Crystal record: Y2Te2S (R-3m)

Y2Te2S was modelled from Bi2Te2S (R-3m) by replacing Bi by Y.

The geometry is from PBE+D3(BJ) (VASP, 450 eV cutoff) under symmetry constraints. Single-point runs followed with the hybrid HSEsol (VASP). Values from the machine-learned potential MACE-MPA-0+D3(BJ) follow a separate relaxation.

Computing times, on virtual CPUs of a shared server
Method | k-points | One run
PBE+D3(BJ) (VASP) | 10×10×10 | 3.7 min on 1 CPU
r2SCAN+rVV10 (VASP) | 10×10×10 | 4 min on 8 CPUs
HSEsol (VASP) | 5×5×5 | 3.7 min on 16 CPUs
MACE-MPA-0+D3(BJ) | n/a | under 1 s on 1 CPU
One run is the wall time to compute the 5-atom cell from scratch, at fixed geometry with those k-points, plus any analysis of its bands, orbitals and charges, which differs between methods.

The HSEsol k-mesh misses a band edge, which was reached by a step of 0.21 eV along the PBE+D3(BJ) bands. Spin-orbit coupling is left out of the properties listed below, though the crystal holds Te. The formation energy's elemental references include the S8 molecule.

Property | Method and value
Band gap (eV) | PBE+D3(BJ) gives 0.15, HSEsol gives 0.64
Formation energy (eV/atom) | PBE+D3(BJ) gives −1.586, MACE-MPA-0+D3(BJ) gives −1.535
Volume per atom (Å³) | PBE+D3(BJ) gives 28.86, MACE-MPA-0+D3(BJ) gives 29.35
Bulk modulus (GPa) | PBE+D3(BJ) gives 32
Shear modulus (GPa) | PBE+D3(BJ) gives 22
Debye temperature from elasticity (K) | PBE+D3(BJ) gives 218

At 0 K, PBE+D3(BJ) finds no imaginary vibration at the zone centre, though MACE-MPA-0+D3(BJ) finds almost no stiffness against one strain.

The crystal is trigonal (R-3m). Its primitive cell in POSCAR format:
Y2Te2S
1.0
-4.1164 0 0
2.0582 -3.5649 0
2.0582 1.1883 9.8349
S Te Y
1 2 2
Direct
0 0 0
0.564 0.782 0.346
0.436 0.218 0.654
0.7795 0.3898 0.1693
0.2205 0.6102 0.8307

Y has 3 S at 2.90 and 3 Te at 2.94 Å.